WVMoCr (P4mm)

WVMoCr was built from WMo2Cr (P4mm) by replacing 50% of the Mo by V in an ordered pattern.

We optimised the atoms and lattice with plane-wave r2SCAN in our DFT code, keeping the symmetry. We then ran RPA@r2SCAN (VASP) on the result. For comparison we relaxed it with the hybrid HSE06 (our DFT code) and PBEsol (our DFT code).

Computing times, on virtual CPUs of a shared AMD EPYC server
Method | k-points | One run
r2SCAN (our DFT code) | 13×13×7 | 45 s on 1 CPU
r2SCAN (VASP) | 13×13×7 | not given
PBEsol (our DFT code) | 13×13×7 | 28 s on 1 CPU
r2SCAN+rVV10 (our DFT code) | 13×13×7 | 35 s on 1 CPU
TM (VASP) | 13×13×7 | not given
HSE06 (our DFT code) | 11×11×6 | 72 s on 4 CPUs
RPA@r2SCAN (VASP) | n/a | not given
One run is the wall time to compute the 4-atom cell from scratch, at fixed geometry with those k-points, plus any analysis of its bands, orbitals and charges, which differs between methods. The RPA's time for a cell covers about twenty starts of its program, on the primitive cell and several k-meshes, which count as one run.

The properties listed below are for a state with no moment on Cr. The RPA's numerical error is about 5 meV per atom in a crystal with a clear gap and 15 in one without, or at times three times that, so it doesn't resolve smaller differences. Its formation energies count from magnetic elements whose own energies can be 0.1 to 0.2 eV per atom off. The Fermi velocity is from interpolated bands, which at times puts it 10 to 20% too low. HSE06 tends to make a metal's bands too wide and its moments too large, so a GGA is often nearer to measurement. The density of states is a broadened average over interpolated bands, and can be 20% or more from the value at the Fermi level itself.

Property | r2SCAN | HSE06 | PBEsol | RPA@r2SCAN
Formation energy (eV/atom) | 0.015 | 0.189 | −0.048 | −0.037
Volume per atom (Å³) | 14.04 | 13.86 | 13.79 | n/a
Bulk modulus (GPa) | n/a | 277 | 269 | n/a
Density of states at E_F (states/eV per atom) | 0.52 | 0.41 | 0.54 | n/a
Shear modulus (GPa) | n/a | 109 | 114 | n/a
Debye temperature from elasticity (K) | n/a | 428 | 437 | n/a
Highest phonon at Γ (cm⁻¹) | 337 | 355 | 334 | n/a
Mean Fermi velocity (10⁵ m/s) | 5.9 | 7.0 | 5.7 | n/a

It has no band gap in r2SCAN, and the states at the Fermi level are mainly Cr d, Mo d and V d. It has none in HSE06 either.

At 0 K, r2SCAN finds no imaginary vibration at the zone centre.

The crystal is tetragonal (P4mm). Its primitive cell in POSCAR format:
WVMoCr
1.0
3.0425 0 0
0 3.0425 0
0 0 6.0659
Cr V Mo W
1 1 1 1
Direct
0.5 0.5 0.2444
0 0 0.482
0.5 0.5 0.7332
0 0 0.0009